Computed properties of InAsF4 (Cmmm)

InAsF4 was built from AgSbF4 (Cmmm; itself made from MgF2 by substitution) by replacing Sb by As, then replacing Ag by In.

How was it computed?
Structure relaxed by PBEsol in the program GPAW. Relaxed separately: the machine-learned potential PET-MAD-S 1.6.

Computing times, on virtual CPUs of a shared server
Method | k-points | One run
PBEsol (GPAW) | 7×7×12 | 7.8 min on 2 CPUs
PET-MAD-S 1.6 | n/a | under 1 s on 1 CPU
One run is the wall time to compute the 6-atom cell from scratch, at fixed geometry with those k-points, plus any analysis of its bands, orbitals and charges, which differs between methods.

A machine-learned potential finds that this structure, once disturbed, distorts and gains at least 148 meV per atom.

Where are the atoms?
{"space_group": "Cmmm (No. 65)", "abc_angstrom": [8.081, 8.146, 3.296], "angles": [90, 90, 90], "sites": [["F", "4g", 0.3302, 0, 0], ["F", "4j", 0, 0.2591, 0.5], ["In", "2a", 0, 0, 0], ["As", "2c", 0, 0.5, 0.5]]}

As has 6 F at 1.96 to 2.14 Å.

What does the calculation predict?
Band gap (eV): PBEsol gives 0.84
Formation energy (eV/atom): PBEsol gives −1.771, PET-MAD-S 1.6 gives −1.874
Volume per atom (Å³): PBEsol gives 18.08, PET-MAD-S 1.6 gives 18.47
Harmonic-mean electron mass (m_e): PBEsol gives 0.592

In PBEsol the gap is indirect; the valence edge is mainly In s and F p; the conduction edge is mainly As p. Local-orbital PBE in the program CP2K disagrees on the band gap, giving 1.08 eV.

What is known of its stability?
At 0 K, PET-MAD-S 1.6 finds it unstable, with imaginary vibration at the zone centre (down to 318i cm⁻¹).